Computed properties of Ta5TiFe2 (P-4m2)

Ta5TiFe2 was built from V3Fe (Pm-3n) by replacing V by Ta, then replacing 16.7% of the Ta by Ti in an ordered pattern.

r2SCAN: meta-GGA DFT (our DFT code), gave the structure
HSE06: hybrid DFT (our DFT code), relaxed for itself
PBEsol: plane-wave DFT (our DFT code), relaxed for itself
MACE-MPA-0: machine-learned potential, relaxed for itself

Computing times, on virtual CPUs of a shared AMD EPYC server
Method | k-points | One run
r2SCAN (our DFT code) | 8×8×8 | 1.9 min on 1 CPU
PBEsol (our DFT code) | 8×8×8 | 70 s on 1 CPU
r2SCAN-L (VASP) | 8×8×8 | not given
r2SCAN+rVV10 (our DFT code) | 8×8×8 | 86 s on 1 CPU
HSE06 (our DFT code) | 7×7×7 | 1.8 min on 6 CPUs
HISS (our DFT code) | 7×7×7 | 1.9 min on 6 CPUs
MACE-MPA-0 | n/a | under 1 s on 1 CPU
One run is the wall time to compute the 8-atom cell from scratch, at fixed geometry with those k-points, plus any analysis of its bands, orbitals and charges, which differs between methods.

The properties listed below are for a state with no moment on Fe. HSE06 tends to make a metal's bands too wide and its moments too large, so a GGA is often nearer to measurement. The density of states is a broadened average over interpolated bands, and can be 20% or more from the value at the Fermi level itself.

Property | r2SCAN | HSE06 | PBEsol | MACE-MPA-0
Formation energy (eV/atom) | 0.074 | 0.334 | −0.082 | −0.015
Volume per atom (Å³) | 15.82 | 15.70 | 15.56 | 15.95
Bulk modulus (GPa) | n/a | n/a | n/a | 145
Density of states within 0.4 eV of E_F (states/eV per atom) | 0.83 | 0.62 | 0.88 | n/a

It has no band gap in r2SCAN, and the states at the Fermi level are mainly Ta d and Fe d. It has none in HSE06 or HISS either.

At 0 K, MACE-MPA-0 finds no imaginary vibration in a supercell of 64 atoms. In r2SCAN it is unstable against its elements.

data_Ta5TiFe2
_symmetry_space_group_name_H-M 'P-4m2'
_symmetry_Int_Tables_number 115
_cell_length_a 5.044
_cell_length_b 5.044
_cell_length_c 4.975
_cell_angle_alpha 90
_cell_angle_beta 90
_cell_angle_gamma 90
loop_
_atom_site_label
_atom_site_fract_x
_atom_site_fract_y
_atom_site_fract_z
Ti1 0 0 0
Ta1 0 0 0.5
Ta2 0.5 0.2497 0.2487
Fe1 0 0.5 0.2541